Computed properties of Rb2Ag2ThS4 (C2/m)

This crystal was modelled from K2Li2ThS4 (C2/m) by replacing Li by Ag, then replacing K by Rb.

How was it computed?
Our DFT code relaxed the cell in r2SCAN, with our DFT code's soft PAW datasets, plane waves to 500 eV, Gaussian smearing of 0.02 eV. That geometry also served for the hybrid HSE06 (our DFT code). A copy was also relaxed with PBEsol (our DFT code).

Computing times, on virtual CPUs of a shared AMD EPYC server
Method | k-points | One run
r2SCAN (our DFT code) | 6×4×6 | 73 s on 1 CPU
PBEsol (our DFT code) | 6×4×6 | 43 s on 1 CPU
r2SCAN+D4 (our DFT code) | 6×4×6 | 44 s on 1 CPU
mTASK (VASP) | 6×4×6 | not given
HSE06 (our DFT code) | 4×2×4 | 86 s on 1 CPU
HSEsol (our DFT code) | 4×2×4 | 90 s on 1 CPU
One run is the wall time to compute the 9-atom cell from scratch, at fixed geometry with those k-points, plus any analysis of its bands, orbitals and charges, which differs between methods.

Spin-orbit coupling is left out of the properties listed below, though the crystal holds Th. The formation energy's elemental references include the S8 molecule.

What does the calculation predict?
Property | r2SCAN | HSE06 | PBEsol
Band gap (eV) | 1.92 | 2.41 | 1.46
Formation energy (eV/atom) | −1.401 | n/a | −1.212
Volume per atom (Å³) | 26.60 | n/a | 25.46
Mean static permittivity | 11.1 | n/a | 11.6
Bulk modulus (GPa) | n/a | n/a | 38
Harmonic-mean electron mass (m_e) | 0.625 | n/a | 0.590

In r2SCAN the gap is direct; the valence edge is mainly S p and Ag d. mTASK in the program VASP disagrees on the harmonic-mean electron mass, giving 1.053 m_e. Rev-vdW-DF2 in the program VASP disagrees on the harmonic-mean electron mass, giving 0.409 m_e.

What is known of its stability?
At 0 K, r2SCAN finds no imaginary vibration at the zone centre.

Where are the atoms?
The crystal is monoclinic (C2/m). Its primitive cell in extended XYZ format, in Å:
9
Lattice="0 4.2094 0 -2.7088 0 7.461 7.6223 -2.1047 0.0001" pbc="T T T"
Ag 4.81 0 0.106
Ag 0.103 2.105 7.355
S 2.439 0 1.39
S 2.474 2.105 6.071
S 6.799 0 1.718
S -1.886 2.105 5.743
Rb 0.549 0 4.236
Rb 4.364 2.105 3.225
Th 0 0 0

Th has 6 S at 2.81 to 2.84 Å.